Relaxed structures: ZnMoF6

The Zn and Mo atoms of ZnMoF6 were arranged in different patterns on the sites that they share. All patterns used one cell of 16 atoms with 4 of these sites, and the atoms and the lattice relaxed.

ZnMoF6 (I4/mmm), spin-polarized, relaxed in r2SCAN (VASP):
{"group": "I4/mmm", "cell": {"a": 5.614, "c": 7.938}, "sites": [["F", "4e", 0, 0, 0.253], ["F", "8h", 0.2469, 0.2469, 0.5], ["Mo", "2b", 0, 0, 0.5], ["Zn", "2a", 0, 0, 0]]}

ZnMoF6 (started in I4/mmm), spin-polarized, relaxed in PBEsol (VASP):
{"group": "Fm-3m", "cell": {"a": 7.931}, "sites": [["F", "24e", 0, 0, 0.2537], ["Mo", "4b", 0, 0, 0.5], ["Zn", "4a", 0, 0, 0]]}

ZnMoF6 (P4/mmm), P4/mmm order with 67% unlike pairs, spin-polarized, relaxed in r2SCAN (VASP):
{"group": "P4/mmm", "cell": {"a": 5.655, "c": 3.987}, "sites": [["F", "1b", 0, 0, 0.5], ["F", "1d", 0.5, 0.5, 0.5], ["F", "4j", 0.2589, 0.2589, 0], ["Mo", "1c", 0.5, 0.5, 0], ["Zn", "1a", 0, 0, 0]]}

ZnMoF6 (P4/mmm), P4/mmm order with 67% unlike pairs, spin-polarized, relaxed in PBEsol (VASP):
{"group": "P4/mmm", "cell": {"a": 5.676, "c": 3.927}, "sites": [["F", "1b", 0, 0, 0.5], ["F", "1d", 0.5, 0.5, 0.5], ["F", "4j", 0.2593, 0.2593, 0], ["Mo", "1c", 0.5, 0.5, 0], ["Zn", "1a", 0, 0, 0]]}

ZnMoF6 (P4/mmm), P4/mmm order with 33% unlike pairs, spin-polarized, relaxed in r2SCAN (VASP):
{"group": "P4/mmm", "cell": {"a": 3.963, "c": 8.228}, "sites": [["F", "2e", 0, 0.5, 0.5], ["F", "2f", 0, 0.5, 0], ["F", "2h", 0.5, 0.5, 0.2696], ["Mo", "1d", 0.5, 0.5, 0.5], ["Zn", "1c", 0.5, 0.5, 0]]}

ZnMoF6 (P4/mmm), P4/mmm order with 33% unlike pairs, spin-polarized, relaxed in PBEsol (VASP):
{"group": "P4/mmm", "cell": {"a": 3.938, "c": 8.365}, "sites": [["F", "2e", 0, 0.5, 0.5], ["F", "2f", 0, 0.5, 0], ["F", "2h", 0.5, 0.5, 0.275], ["Mo", "1d", 0.5, 0.5, 0.5], ["Zn", "1c", 0.5, 0.5, 0]]}
